Relaxed structures: PbS

A uniaxial stress strained PbS along [110]. Positive strain is tensile. The atoms and the rest of the lattice relaxed, so that the only stress is the imposed one.

PbS (Fm-3m), -1.5% uniaxial strain along [110], relaxed in r2SCAN+rVV10 (our DFT code):
{"group": "Immm", "cell": {"a": 4.138, "b": 4.24, "c": 5.945}, "sites": [["Pb", "2a", 0, 0, 0], ["S", "2c", 0, 0, 0.5]]}

PbS (Fm-3m), -1.5% uniaxial strain along [110], relaxed in rVV10 (our DFT code):
{"group": "Immm", "cell": {"a": 4.199, "b": 4.3, "c": 6.033}, "sites": [["Pb", "2b", 0, 0.5, 0.5], ["S", "2d", 0, 0.5, 0]]}

PbS (Fm-3m), -1.5% uniaxial strain along [110], relaxed in LDA (VASP):
{"group": "Immm", "cell": {"a": 4.076, "b": 4.179, "c": 5.856}, "sites": [["Pb", "2b", 0, 0.5, 0.5], ["S", "2d", 0, 0.5, 0]]}

PbS (Fm-3m), +1.5% uniaxial strain along [110], relaxed in r2SCAN+rVV10 (our DFT code):
{"group": "Immm", "cell": {"a": 4.164, "b": 4.264, "c": 5.937}, "sites": [["Pb", "2a", 0, 0, 0], ["S", "2c", 0, 0, 0.5]]}

PbS (Fm-3m), +1.5% uniaxial strain along [110], relaxed in rVV10 (our DFT code):
{"group": "Immm", "cell": {"a": 4.226, "b": 4.327, "c": 6.023}, "sites": [["Pb", "2a", 0, 0, 0], ["S", "2c", 0, 0, 0.5]]}

PbS (Fm-3m), +1.5% uniaxial strain along [110], relaxed in LDA (VASP):
{"group": "Immm", "cell": {"a": 4.1, "b": 4.201, "c": 5.849}, "sites": [["Pb", "2a", 0, 0, 0], ["S", "2c", 0, 0, 0.5]]}

PbS (Fm-3m), +3% uniaxial strain along [110], relaxed in r2SCAN+rVV10 (our DFT code):
{"group": "Immm", "cell": {"a": 4.128, "b": 4.327, "c": 5.931}, "sites": [["Pb", "2a", 0, 0, 0], ["S", "2c", 0, 0, 0.5]]}

PbS (Fm-3m), +3% uniaxial strain along [110], relaxed in rVV10 (our DFT code):
{"group": "Immm", "cell": {"a": 4.191, "b": 4.391, "c": 6.017}, "sites": [["Pb", "2a", 0, 0, 0], ["S", "2c", 0, 0, 0.5]]}

PbS (Fm-3m), +3% uniaxial strain along [110], relaxed in LDA (VASP):
{"group": "Immm", "cell": {"a": 4.062, "b": 4.263, "c": 5.845}, "sites": [["Pb", "2a", 0, 0, 0], ["S", "2c", 0, 0, 0.5]]}

PbS (Fm-3m), +3% uniaxial strain along [110], other dimensions held, relaxed in r2SCAN+rVV10 (our DFT code):
{"group": "Immm", "cell": {"a": 4.201, "b": 4.327, "c": 5.941}, "sites": [["Pb", "2a", 0, 0, 0], ["S", "2c", 0, 0, 0.5]]}

PbS (Fm-3m), +3% uniaxial strain along [110], other dimensions held, relaxed in rVV10 (our DFT code):
{"group": "Immm", "cell": {"a": 4.263, "b": 4.391, "c": 6.028}, "sites": [["Pb", "2d", 0, 0.5, 0], ["S", "2b", 0, 0.5, 0.5]]}

PbS (Fm-3m), +3% uniaxial strain along [110], other dimensions held, relaxed in LDA (VASP):
{"group": "Immm", "cell": {"a": 4.139, "b": 4.263, "c": 5.853}, "sites": [["Pb", "2a", 0, 0, 0], ["S", "2c", 0, 0, 0.5]]}
